Relaxed structures: CoCuAuNi2

Biaxial strain was applied to CoCuAuNi2 in the (001) plane. Positive strain is tensile. Indices refer to the conventional cell of the ordered crystal (P4mm). The atoms and the rest of the lattice relaxed, so that the only stress is the imposed one.

CoCuAuNi2 (P4mm), spin-polarized, relaxed in PBEsol:
{"group": "P4mm", "cell": {"a": 2.649, "c": 17.066}, "sites": [["Au", "1b", 0.5, 0.5, 0.2884], ["Au", "1b", 0.5, 0.5, 0.5115], ["Co", "1a", 0, 0, 0.6265], ["Co", "1b", 0.5, 0.5, 0.0868], ["Cu", "1a", 0, 0, 0.808], ["Cu", "1a", 0, 0, 0.9913], ["Ni", "1a", 0, 0, 0.1738], ["Ni", "1a", 0, 0, 0.4001], ["Ni", "1b", 0.5, 0.5, 0.7137], ["Ni", "1b", 0.5, 0.5, 0.8998]]}

CoCuAuNi2 (P4mm), spin-polarized, relaxed in r2SCAN:
{"group": "P4mm", "cell": {"a": 2.7, "c": 16.766}, "sites": [["Au", "1b", 0.5, 0.5, 0.2875], ["Au", "1b", 0.5, 0.5, 0.512], ["Co", "1a", 0, 0, 0.6295], ["Co", "1b", 0.5, 0.5, 0.0855], ["Cu", "1a", 0, 0, 0.8091], ["Cu", "1a", 0, 0, 0.9899], ["Ni", "1a", 0, 0, 0.1719], ["Ni", "1a", 0, 0, 0.3996], ["Ni", "1b", 0.5, 0.5, 0.7157], ["Ni", "1b", 0.5, 0.5, 0.8991]]}

CoCuAuNi2 (P4mm), -1.6% biaxial strain in the (001) plane, spin-polarized, relaxed in PBEsol:
{"group": "P4mm", "cell": {"a": 2.607, "c": 17.517}, "sites": [["Au", "1b", 0.5, 0.5, 0.2891], ["Au", "1b", 0.5, 0.5, 0.511], ["Co", "1a", 0, 0, 0.6252], ["Co", "1b", 0.5, 0.5, 0.0878], ["Cu", "1a", 0, 0, 0.8075], ["Cu", "1a", 0, 0, 0.9919], ["Ni", "1a", 0, 0, 0.175], ["Ni", "1a", 0, 0, 0.4001], ["Ni", "1b", 0.5, 0.5, 0.7126], ["Ni", "1b", 0.5, 0.5, 0.8998]]}

CoCuAuNi2 (P4mm), -1.6% biaxial strain in the (001) plane, spin-polarized, relaxed in r2SCAN:
{"group": "P4mm", "cell": {"a": 2.656, "c": 17.287}, "sites": [["Au", "1b", 0.5, 0.5, 0.2885], ["Au", "1b", 0.5, 0.5, 0.5114], ["Co", "1a", 0, 0, 0.6283], ["Co", "1b", 0.5, 0.5, 0.0864], ["Cu", "1a", 0, 0, 0.8085], ["Cu", "1a", 0, 0, 0.9903], ["Ni", "1a", 0, 0, 0.1732], ["Ni", "1a", 0, 0, 0.3998], ["Ni", "1b", 0.5, 0.5, 0.7145], ["Ni", "1b", 0.5, 0.5, 0.8991]]}

CoCuAuNi2 (P4mm), -0.8% biaxial strain in the (001) plane, spin-polarized, relaxed in PBEsol:
{"group": "P4mm", "cell": {"a": 2.628, "c": 17.293}, "sites": [["Au", "1b", 0.5, 0.5, 0.2888], ["Au", "1b", 0.5, 0.5, 0.5112], ["Co", "1a", 0, 0, 0.6258], ["Co", "1b", 0.5, 0.5, 0.0873], ["Cu", "1a", 0, 0, 0.8077], ["Cu", "1a", 0, 0, 0.9916], ["Ni", "1a", 0, 0, 0.1744], ["Ni", "1a", 0, 0, 0.4001], ["Ni", "1b", 0.5, 0.5, 0.7132], ["Ni", "1b", 0.5, 0.5, 0.8998]]}

CoCuAuNi2 (P4mm), -0.8% biaxial strain in the (001) plane, spin-polarized, relaxed in r2SCAN:
{"group": "P4mm", "cell": {"a": 2.678, "c": 17.025}, "sites": [["Au", "1b", 0.5, 0.5, 0.288], ["Au", "1b", 0.5, 0.5, 0.5117], ["Co", "1a", 0, 0, 0.6289], ["Co", "1b", 0.5, 0.5, 0.0859], ["Cu", "1a", 0, 0, 0.8088], ["Cu", "1a", 0, 0, 0.9901], ["Ni", "1a", 0, 0, 0.1726], ["Ni", "1a", 0, 0, 0.3997], ["Ni", "1b", 0.5, 0.5, 0.7151], ["Ni", "1b", 0.5, 0.5, 0.8991]]}

CoCuAuNi2 (P4mm), +0.8% biaxial strain in the (001) plane, spin-polarized, relaxed in PBEsol:
{"group": "P4mm", "cell": {"a": 2.67, "c": 16.833}, "sites": [["Au", "1b", 0.5, 0.5, 0.2881], ["Au", "1b", 0.5, 0.5, 0.5118], ["Co", "1a", 0, 0, 0.6273], ["Co", "1b", 0.5, 0.5, 0.0861], ["Cu", "1a", 0, 0, 0.8083], ["Cu", "1a", 0, 0, 0.991], ["Ni", "1a", 0, 0, 0.1732], ["Ni", "1a", 0, 0, 0.4001], ["Ni", "1b", 0.5, 0.5, 0.7144], ["Ni", "1b", 0.5, 0.5, 0.8998]]}

CoCuAuNi2 (P4mm), +0.8% biaxial strain in the (001) plane, spin-polarized, relaxed in r2SCAN:
{"group": "P4mm", "cell": {"a": 2.721, "c": 16.532}, "sites": [["Au", "1b", 0.5, 0.5, 0.287], ["Au", "1b", 0.5, 0.5, 0.5123], ["Co", "1a", 0, 0, 0.6301], ["Co", "1b", 0.5, 0.5, 0.0851], ["Cu", "1a", 0, 0, 0.8094], ["Cu", "1a", 0, 0, 0.9897], ["Ni", "1a", 0, 0, 0.1713], ["Ni", "1a", 0, 0, 0.3995], ["Ni", "1b", 0.5, 0.5, 0.7163], ["Ni", "1b", 0.5, 0.5, 0.8992]]}

CoCuAuNi2 (P4mm), +0.8% biaxial strain in the (001) plane, spin-polarized, relaxed in HSE06 (doubtful):
{"group": "P4mm", "cell": {"a": 2.78, "c": 17.219}, "sites": [["Au", "1b", 0.5, 0.5, 0.2894], ["Au", "1b", 0.5, 0.5, 0.5109], ["Co", "1a", 0, 0, 0.6241], ["Co", "1b", 0.5, 0.5, 0.0855], ["Cu", "1a", 0, 0, 0.8076], ["Cu", "1a", 0, 0, 0.9909], ["Ni", "1a", 0, 0, 0.1767], ["Ni", "1a", 0, 0, 0.4001], ["Ni", "1b", 0.5, 0.5, 0.7159], ["Ni", "1b", 0.5, 0.5, 0.8989]]}

CoCuAuNi2 (P4mm), +1.6% biaxial strain in the (001) plane, spin-polarized, relaxed in PBEsol:
{"group": "P4mm", "cell": {"a": 2.692, "c": 16.59}, "sites": [["Au", "1b", 0.5, 0.5, 0.2877], ["Au", "1b", 0.5, 0.5, 0.5122], ["Co", "1a", 0, 0, 0.6281], ["Co", "1b", 0.5, 0.5, 0.0855], ["Cu", "1a", 0, 0, 0.8086], ["Cu", "1a", 0, 0, 0.9906], ["Ni", "1a", 0, 0, 0.1725], ["Ni", "1a", 0, 0, 0.4], ["Ni", "1b", 0.5, 0.5, 0.715], ["Ni", "1b", 0.5, 0.5, 0.8997]]}

CoCuAuNi2 (P4mm), +1.6% biaxial strain in the (001) plane, spin-polarized, relaxed in r2SCAN:
{"group": "P4mm", "cell": {"a": 2.743, "c": 16.294}, "sites": [["Au", "1b", 0.5, 0.5, 0.2865], ["Au", "1b", 0.5, 0.5, 0.5125], ["Co", "1a", 0, 0, 0.6306], ["Co", "1b", 0.5, 0.5, 0.0847], ["Cu", "1a", 0, 0, 0.8098], ["Cu", "1a", 0, 0, 0.9895], ["Ni", "1a", 0, 0, 0.1707], ["Ni", "1a", 0, 0, 0.3994], ["Ni", "1b", 0.5, 0.5, 0.717], ["Ni", "1b", 0.5, 0.5, 0.8993]]}

CoCuAuNi2 (P4mm), +1.6% biaxial strain in the (001) plane, spin-polarized, relaxed in HSE06 (doubtful):
{"group": "P4mm", "cell": {"a": 2.802, "c": 16.935}, "sites": [["Au", "1b", 0.5, 0.5, 0.2889], ["Au", "1b", 0.5, 0.5, 0.5109], ["Co", "1a", 0, 0, 0.6244], ["Co", "1b", 0.5, 0.5, 0.0853], ["Cu", "1a", 0, 0, 0.8079], ["Cu", "1a", 0, 0, 0.9907], ["Ni", "1a", 0, 0, 0.1766], ["Ni", "1a", 0, 0, 0.3998], ["Ni", "1b", 0.5, 0.5, 0.7164], ["Ni", "1b", 0.5, 0.5, 0.899]]}

CoCuAuNi2 (P4mm), +1.6% biaxial strain in the (001) plane, other dimensions held, spin-polarized, relaxed in PBEsol:
{"group": "P4mm", "cell": {"a": 2.692, "c": 17.066}, "sites": [["Au", "1b", 0.5, 0.5, 0.2883], ["Au", "1b", 0.5, 0.5, 0.5116], ["Co", "1a", 0, 0, 0.6273], ["Co", "1b", 0.5, 0.5, 0.0867], ["Cu", "1a", 0, 0, 0.8082], ["Cu", "1a", 0, 0, 0.9911], ["Ni", "1a", 0, 0, 0.1732], ["Ni", "1a", 0, 0, 0.4001], ["Ni", "1b", 0.5, 0.5, 0.7138], ["Ni", "1b", 0.5, 0.5, 0.8998]]}

CoCuAuNi2 (P4mm), +1.6% biaxial strain in the (001) plane, other dimensions held, spin-polarized, relaxed in r2SCAN:
{"group": "P4mm", "cell": {"a": 2.743, "c": 16.777}, "sites": [["Au", "1b", 0.5, 0.5, 0.2872], ["Au", "1b", 0.5, 0.5, 0.5121], ["Co", "1a", 0, 0, 0.6301], ["Co", "1b", 0.5, 0.5, 0.0855], ["Cu", "1a", 0, 0, 0.8095], ["Cu", "1a", 0, 0, 0.9897], ["Ni", "1a", 0, 0, 0.1713], ["Ni", "1a", 0, 0, 0.3994], ["Ni", "1b", 0.5, 0.5, 0.7161], ["Ni", "1b", 0.5, 0.5, 0.8991]]}
